Relaxed structures: TiPo

Films of TiPo with (10-10) faces were cut to different thicknesses. Each has the bulk's composition, and bare surfaces. The in-plane lattice was held at the bulk's, and all atoms relaxed.

TiPo (P63/mmc), relaxed in LDA (CP2K):
{"group": "P6_3/mmc", "cell": {"a": 3.758, "c": 7.326}, "sites": [["Po", "2c", "1/3", "2/3", 0.25], ["Ti", "2a", 0, 0, 0]]}

The (10-10) surface of TiPo (P63/mmc), 6.4 Å film, relaxed in r2SCAN (our DFT code):
8
Lattice="3.8238 0 0 0 7.4462 0 0 0 18.3739" pbc="T T F"
Po 0 1.862 6.549
Po 0 5.585 7.808
Ti 1.912 0.337 8.114
Ti 1.912 3.386 8.114
Ti 0 4.06 10.26
Ti 0 7.109 10.26
Po 1.912 1.862 10.566
Po 1.912 5.585 11.825

The (10-10) surface of TiPo (P63/mmc), 6.4 Å film, relaxed in PBEsol (our DFT code):
8
Lattice="3.7246 0 0 0 7.5089 0 0 0 18.3739" pbc="T T F"
Po 0 1.877 6.58
Po 0 5.632 7.826
Ti 1.862 0.346 8.13
Ti 1.862 3.408 8.13
Ti 0 4.101 10.244
Ti 0 7.163 10.244
Po 1.862 1.877 10.548
Po 1.862 5.632 11.794

The (10-10) surface of TiPo (P63/mmc), 6.4 Å film, relaxed in LDA (CP2K):
8
Lattice="3.7579 0 0 0 7.3265 0 0 0 18.3739" pbc="T T F"
Po 0 1.832 6.58
Po 0 5.495 7.796
Ti 1.879 0.345 8.142
Ti 1.879 3.318 8.142
Ti 0 4.008 10.232
Ti 0 6.982 10.232
Po 1.879 1.832 10.578
Po 1.879 5.495 11.794

The (10-10) surface of TiPo (P63/mmc), 9.7 Å film, relaxed in LDA (CP2K):
12
Lattice="3.7579 0 0 0 7.3265 0 0 0 21.5983" pbc="T T F"
Po 0 1.832 6.44
Ti 1.879 0.222 7.91
Ti 1.879 3.442 7.91
Po 0 5.495 8.346
Po 1.879 1.832 10.019
Ti 0 0 10.799
Ti 0 3.663 10.799
Po 1.879 5.495 11.579
Po 0 1.832 13.253
Ti 1.879 3.885 13.688
Ti 1.879 7.105 13.688
Po 0 5.495 15.158

The (10-10) surface of TiPo (P63/mmc), 12.9 Å film, relaxed in LDA (CP2K):
16
Lattice="3.7579 0 0 0 7.3265 0 0 0 24.8226" pbc="T T F"
Po 0 1.832 6.086
Po 0 5.495 7.281
Ti 1.879 0.32 7.627
Ti 1.879 3.343 7.627
Ti 0 4.017 9.74
Ti 0 6.973 9.74
Po 1.879 1.832 10.009
Po 1.879 5.495 11.316
Po 0 1.832 13.507
Po 0 5.495 14.814
Ti 1.879 0.354 15.083
Ti 1.879 3.31 15.083
Ti 0 3.983 17.196
Ti 0 7.006 17.196
Po 1.879 1.832 17.542
Po 1.879 5.495 18.737
